Relaxed structures: CrSi2

The amount of Cd in CrSi2 was varied, by putting it in place of one Si atom in cells of 72, 36 and 9 atoms. In each cell the atoms and the lattice relaxed.

CrSi2 (P6222), relaxed in HSE03:
{"group": "P6_222", "cell": {"a": 4.353, "c": 6.291}, "sites": [["Cr", "3c", 0, 0.5, "2/3"], ["Si", "6i", 0.1661, 0.3322, 0]]}

Cd substituting for Si in CrSi2 (P6222), 2.08% Cd, relaxed in r2SCAN:
72
Lattice="8.7849 0 0.0112 -4.3924 7.601 -0.0056 0.0162 0 12.6324" pbc="T T T"
Si 4.392 1.24 0.006
Cd 0 1.281 0
Si 2.224 2.557 0.014
Cr 4.392 3.796 0.006
Cr 0 3.91 0
Si 2.18 5.077 0.005
Si 0 6.337 0
Si 4.392 6.285 0.006
Cr 2.113 7.545 0.01
Si 3.302 0.633 2.122
Cr 5.489 1.907 2.122
Si -1.088 3.163 2.098
Si 3.302 3.171 2.126
Si 1.113 4.43 2.119
Si 5.505 4.436 2.116
Cr -1.097 5.698 2.135
Cr 3.306 5.69 2.13
Si -3.297 6.981 2.085
Si 1.079 6.961 2.112
Si 7.66 0.608 2.164
Cr 1.155 1.924 2.218
Si 1.103 0.621 4.22
Si 5.494 0.631 4.222
Cr 3.319 1.905 4.24
Cr 7.685 1.899 4.237
Si 1.123 3.182 4.233
Si 5.501 3.171 4.219
Si -1.096 4.426 4.207
Si 3.304 4.434 4.224
Cr -3.288 5.701 4.216
Cr 1.108 5.705 4.226
Si -1.086 6.97 4.215
Si 3.306 6.963 4.231
Si 0.008 1.263 6.316
Si 4.401 1.26 6.322
Si 2.209 2.538 6.324
Si 6.592 2.538 6.32
Cr 0.008 3.802 6.316
Cr 4.401 3.808 6.322
Si -2.188 5.065 6.307
Si 2.205 5.065 6.326
Si 0.008 6.34 6.316
Si 4.401 6.335 6.322
Cr -2.189 7.598 6.312
Cr 2.205 7.598 6.32
Si 3.307 0.631 8.422
Si 7.698 0.621 8.423
Cr 1.116 1.899 8.406
Cr 5.482 1.905 8.404
Si -1.107 3.182 8.399
Si 3.3 3.171 8.424
Si 1.112 4.426 8.426
Si 5.497 4.434 8.42
Cr -1.092 5.705 8.406
Cr 3.304 5.701 8.417
Si -3.29 6.963 8.401
Si 1.102 6.97 8.418
Cr 7.646 1.924 10.426
Si 1.141 0.608 10.48
Si 5.499 0.633 10.522
Cr 3.312 1.907 10.522
Si 1.104 3.163 10.534
Si 5.499 3.171 10.518
Si -1.097 4.43 10.513
Si 3.296 4.436 10.528
Cr 1.113 5.698 10.497
Cr 5.495 5.69 10.514
Si -1.063 6.961 10.52
Si 3.314 6.981 10.547
Si 6.577 2.557 12.63
Si -2.164 5.077 12.628
Cr -2.097 7.545 12.623

Cd substituting for Si in CrSi2 (P6222), 2.08% Cd, relaxed in PBEsol:
72
Lattice="8.7851 0 0.0112 -4.3926 7.6015 -0.0056 0.0163 0 12.6312" pbc="T T T"
Si 4.393 1.243 0.006
Cd 0 1.282 0
Si 2.219 2.551 0.014
Cr 4.393 3.795 0.006
Cr 0 3.91 0
Si 2.181 5.078 0.005
Si 0 6.336 0
Si 4.393 6.29 0.006
Cr 2.114 7.546 0.008
Si 3.3 0.634 2.121
Cr 5.489 1.907 2.12
Si -1.086 3.163 2.098
Si 3.303 3.17 2.124
Si 1.112 4.431 2.119
Si 5.504 4.436 2.115
Cr -1.097 5.698 2.135
Cr 3.306 5.691 2.129
Si -3.295 6.98 2.086
Si 1.082 6.961 2.112
Si 7.662 0.611 2.157
Cr 1.155 1.924 2.218
Si 1.105 0.621 4.22
Si 5.496 0.632 4.221
Cr 3.319 1.906 4.239
Cr 7.686 1.899 4.235
Si 1.121 3.182 4.233
Si 5.5 3.17 4.218
Si -1.094 4.427 4.207
Si 3.306 4.436 4.223
Cr -3.288 5.701 4.215
Cr 1.108 5.705 4.226
Si -1.088 6.97 4.214
Si 3.305 6.963 4.229
Si 0.008 1.266 6.316
Si 4.401 1.262 6.321
Si 2.209 2.536 6.324
Si 6.593 2.536 6.319
Cr 0.008 3.802 6.316
Cr 4.401 3.808 6.321
Si -2.189 5.067 6.307
Si 2.205 5.067 6.325
Si 0.008 6.339 6.316
Si 4.401 6.334 6.321
Cr -2.189 7.599 6.312
Cr 2.206 7.599 6.32
Si 3.306 0.632 8.422
Si 7.697 0.621 8.422
Cr 1.116 1.899 8.407
Cr 5.482 1.906 8.403
Si -1.105 3.182 8.398
Si 3.301 3.17 8.424
Si 1.111 4.427 8.425
Si 5.495 4.436 8.42
Cr -1.092 5.705 8.406
Cr 3.304 5.701 8.416
Si -3.288 6.963 8.403
Si 1.104 6.97 8.417
Cr 7.646 1.924 10.425
Si 1.14 0.611 10.486
Si 5.502 0.634 10.521
Cr 3.312 1.907 10.522
Si 1.102 3.163 10.533
Si 5.499 3.17 10.518
Si -1.096 4.431 10.513
Si 3.298 4.436 10.527
Cr 1.113 5.698 10.497
Cr 5.495 5.691 10.514
Si -1.066 6.961 10.519
Si 3.311 6.98 10.545
Si 6.582 2.551 12.629
Si -2.165 5.078 12.626
Cr -2.098 7.546 12.623

Cd substituting for Si in CrSi2 (P6222), 2.08% Cd, relaxed in HSE06:
72
Lattice="8.7513 0 0.0119 -4.3757 7.5724 -0.006 0.0173 0 12.574" pbc="T T T"
Si 4.376 1.236 0.006
Cd 0 1.277 0
Si 2.214 2.548 0.011
Cr 4.376 3.782 0.006
Cr 0 3.895 0
Si -2.171 5.058 -0.004
Si 2.171 5.058 0.004
Si 0 6.312 0
Si 4.376 6.262 0.006
Cr 2.103 7.516 0.01
Si 3.29 0.631 2.114
Cr 5.469 1.901 2.11
Si -1.084 3.151 2.09
Si 3.289 3.158 2.116
Si 1.11 4.418 2.111
Si 5.485 4.422 2.109
Cr -1.092 5.677 2.126
Cr 3.294 5.668 2.12
Si 1.075 6.935 2.102
Si -3.282 6.953 2.074
Si 7.63 0.607 2.156
Cr 1.153 1.916 2.207
Si 1.099 0.62 4.2
Si 5.474 0.629 4.203
Cr 3.31 1.897 4.221
Cr 7.655 1.892 4.219
Si 1.119 3.167 4.212
Si 5.48 3.156 4.201
Si -1.091 4.41 4.186
Si 3.293 4.418 4.204
Cr -3.275 5.679 4.197
Cr 1.104 5.683 4.207
Si -1.082 6.943 4.196
Si 3.294 6.936 4.212
Si 0.009 1.257 6.287
Si 4.384 1.254 6.293
Si 2.201 2.529 6.295
Si 6.568 2.529 6.291
Cr 0.009 3.788 6.287
Cr 4.384 3.794 6.293
Si -2.18 5.044 6.277
Si 2.197 5.044 6.297
Si 0.009 6.317 6.287
Si 4.384 6.312 6.293
Cr -2.181 7.569 6.282
Cr 2.198 7.569 6.291
Si 3.295 0.629 8.382
Si 7.669 0.62 8.386
Cr 1.113 1.892 8.367
Cr 5.459 1.897 8.365
Si -1.101 3.167 8.362
Si 3.289 3.156 8.385
Si 1.108 4.41 8.388
Si 5.476 4.418 8.382
Cr -1.087 5.683 8.367
Cr 3.293 5.679 8.377
Si -3.277 6.936 8.362
Si 1.099 6.943 8.378
Si 1.138 0.607 10.43
Cr 7.616 1.916 10.379
Cr 1.109 5.677 10.448
Si 5.479 0.631 10.472
Cr 3.299 1.901 10.476
Si 1.102 3.151 10.484
Si 5.48 3.158 10.47
Si -1.092 4.418 10.463
Si 3.283 4.422 10.477
Cr 5.474 5.668 10.466
Si -1.057 6.935 10.472
Si 3.3 6.953 10.5
Si 6.555 2.548 12.574
Cr -2.086 7.516 12.564

Cd substituting for Si in CrSi2 (P6222), 4.17% Cd, spin-polarized, relaxed in r2SCAN:
36
Lattice="-4.4278 0 -6.3331 4.4137 0 -6.3235 4.4208 -7.6408 0.0048" pbc="T T T"
Si 3.298 -4.446 -10.551
Si 1.086 -0.636 -10.569
Si 3.267 -7.037 -10.495
Si 1.103 -3.183 -10.542
Cr 1.099 -1.912 -8.451
Si 5.489 -7.033 -8.427
Cr 3.309 -5.723 -8.44
Si 1.102 -4.446 -8.429
Si 3.296 -3.183 -8.438
Si -1.098 -0.659 -8.427
Si 3.313 -0.636 -8.411
Cd -0.007 -6.354 -6.328
Si 4.414 -6.383 -6.323
Si 2.232 -5.073 -6.325
Si 6.596 -5.073 -6.322
Cr 4.414 -3.825 -6.323
Cr -0.007 -3.717 -6.328
Si -2.2 -2.54 -6.327
Si 2.186 -2.54 -6.33
Si -0.007 -1.272 -6.328
Si 4.414 -1.321 -6.323
Cr -2.135 -0.044 -6.326
Cr 2.121 -0.044 -6.33
Si 3.338 -7.033 -4.22
Cr 5.518 -5.723 -4.207
Si 3.314 -4.422 -4.231
Si 1.108 -3.181 -4.212
Cr -1.113 -1.912 -4.205
Cr 3.314 -1.915 -4.216
Si 1.084 -0.659 -4.229
Cr 1.168 -5.705 -4.112
Si 5.561 -7.037 -2.152
Cr 3.246 -5.705 -2.212
Si 1.1 -4.422 -2.093
Si 3.306 -3.181 -2.112
Cr 1.099 -1.915 -2.108

Cd substituting for Si in CrSi2 (P6222), 4.17% Cd, spin-polarized, relaxed in PBEsol (doubtful):
36
Lattice="-4.4325 0 -6.3295 4.4017 0 -6.3082 4.4171 -7.638 0.0106" pbc="T T T"
Si 3.255 -7.026 -10.482
Si 3.292 -4.456 -10.531
Si 1.089 -3.187 -10.525
Si 1.07 -0.628 -10.549
Si 5.496 -7.014 -8.415
Cr 3.289 -5.724 -8.411
Si 1.079 -4.456 -8.415
Si 3.282 -3.187 -8.421
Cr 1.086 -1.913 -8.441
Si -1.105 -0.652 -8.418
Cd -0.015 -6.353 -6.319
Si 4.402 -6.385 -6.308
Si 2.21 -5.074 -6.305
Si 6.594 -5.074 -6.311
Cr 4.402 -3.822 -6.308
Cr -0.015 -3.712 -6.319
Si -2.208 -2.538 -6.321
Si 2.178 -2.538 -6.317
Si -0.015 -1.27 -6.319
Si 4.402 -1.318 -6.308
Cr -2.14 -0.053 -6.321
Cr 2.11 -0.053 -6.317
Si 3.308 -7.014 -4.201
Cr 5.514 -5.724 -4.206
Si 3.296 -4.434 -4.213
Si 1.099 -3.182 -4.202
Cr -1.117 -1.913 -4.197
Cr 3.306 -1.914 -4.202
Si 1.075 -0.652 -4.22
Cr 1.133 -5.698 -4.115
Cr 3.269 -5.698 -2.193
Si 5.549 -7.026 -2.135
Si 1.105 -4.434 -2.095
Si 3.303 -3.182 -2.106
Cr 1.096 -1.914 -2.106
Si -1.101 -0.628 -2.089

Cd substituting for Si in CrSi2 (P6222), 4.17% Cd, spin-polarized, relaxed in HSE03:
36
Lattice="-4.4229 0 -6.3135 4.4137 0 -6.3073 4.4183 -7.6354 0.0031" pbc="T T T"
Si 3.265 -7.034 -10.464
Si 3.29 -4.439 -10.519
Si 1.107 -3.179 -10.512
Si 1.089 -0.647 -10.537
Si 5.467 -7.038 -8.398
Cr 3.309 -5.718 -8.417
Si 1.115 -4.439 -8.409
Si 5.503 -4.409 -8.383
Si 3.298 -3.179 -8.416
Cr 1.1 -1.911 -8.429
Si -1.098 -0.665 -8.401
Si 3.315 -0.647 -8.391
Si 4.414 -6.373 -6.307
Cd -0.005 -6.347 -6.31
Si 2.239 -5.066 -6.317
Si 6.589 -5.066 -6.297
Cr 4.414 -3.819 -6.307
Cr -0.005 -3.712 -6.31
Si -2.195 -2.538 -6.308
Si 2.186 -2.538 -6.313
Si -0.005 -1.274 -6.31
Si 4.414 -1.316 -6.307
Cr -2.131 -0.043 -6.294
Cr 2.122 -0.043 -6.327
Si 3.36 -7.038 -4.216
Cr 5.519 -5.718 -4.198
Si 3.325 -4.409 -4.232
Si 1.108 -3.177 -4.198
Cr -1.11 -1.911 -4.192
Cr 3.314 -1.911 -4.206
Si 1.089 -0.665 -4.22
Cr 1.194 -5.707 -4.093
Si 5.563 -7.034 -2.151
Cr 3.219 -5.707 -2.214
Si 3.305 -3.177 -2.11
Cr 1.1 -1.911 -2.101

Cd substituting for Si in CrSi2 (P6222), 4.17% Cd, spin-polarized, relaxed in HSE06:
36
Lattice="-4.4183 0 -6.3086 4.4091 0 -6.3024 4.4137 -7.6262 0.0031" pbc="T T T"
Si 3.262 -7.026 -10.457
Si 3.286 -4.434 -10.511
Si 1.105 -3.175 -10.504
Si 1.089 -0.646 -10.529
Si 5.46 -7.03 -8.392
Cr 3.305 -5.711 -8.411
Si 1.114 -4.434 -8.402
Si 5.497 -4.404 -8.376
Si 3.295 -3.175 -8.409
Cr 1.099 -1.909 -8.422
Si -1.098 -0.664 -8.395
Si 3.311 -0.646 -8.384
Si 4.409 -6.365 -6.302
Cd -0.005 -6.339 -6.305
Si 2.236 -5.061 -6.313
Si 6.582 -5.061 -6.292
Cr 4.409 -3.814 -6.302
Cr -0.005 -3.708 -6.305
Si -2.193 -2.535 -6.303
Si 2.183 -2.535 -6.308
Si -0.005 -1.272 -6.305
Si 4.409 -1.313 -6.302
Cr -2.129 -0.042 -6.289
Cr 2.12 -0.042 -6.322
Si 3.358 -7.03 -4.213
Cr 5.513 -5.711 -4.193
Si 3.321 -4.404 -4.229
Si 1.108 -3.173 -4.195
Cr -1.108 -1.909 -4.188
Cr 3.31 -1.909 -4.204
Si 1.089 -0.664 -4.216
Cr 1.194 -5.7 -4.091
Cr 3.215 -5.7 -2.212
Si 5.556 -7.026 -2.148
Si 3.301 -3.173 -2.108
Cr 1.099 -1.909 -2.098

Cd substituting for Si in CrSi2 (P6222), 16.7% Cd, spin-polarized, relaxed in r2SCAN:
9
Lattice="4.5677 0 0.0549 -2.2839 3.9373 -0.0274 0.0776 0 6.4337" pbc="T T T"
Cr 2.284 0.021 0.027
Cd 0 1.335 0
Si 2.284 2.644 0.027
Si -1.145 3.273 2.1
Si 3.428 0.612 2.266
Cr 1.227 1.989 2.255
Si 1.217 0.612 4.222
Cr 3.418 1.989 4.234
Si 1.222 3.273 4.334

Cd substituting for Si in CrSi2 (P6222), 16.7% Cd, spin-polarized, relaxed in PBEsol (doubtful):
9
Lattice="4.5592 0 0.0361 -2.2796 3.9263 -0.0181 0.052 0 6.3563" pbc="T T T"
Cr 2.28 0.025 0.018
Cd 0 1.334 0
Si 2.28 2.601 0.018
Si -1.145 3.285 2.061
Si 3.409 0.599 2.197
Cr 1.218 1.989 2.246
Cr 3.393 1.989 4.147
Si 1.202 0.599 4.195
Si 1.197 3.285 4.296
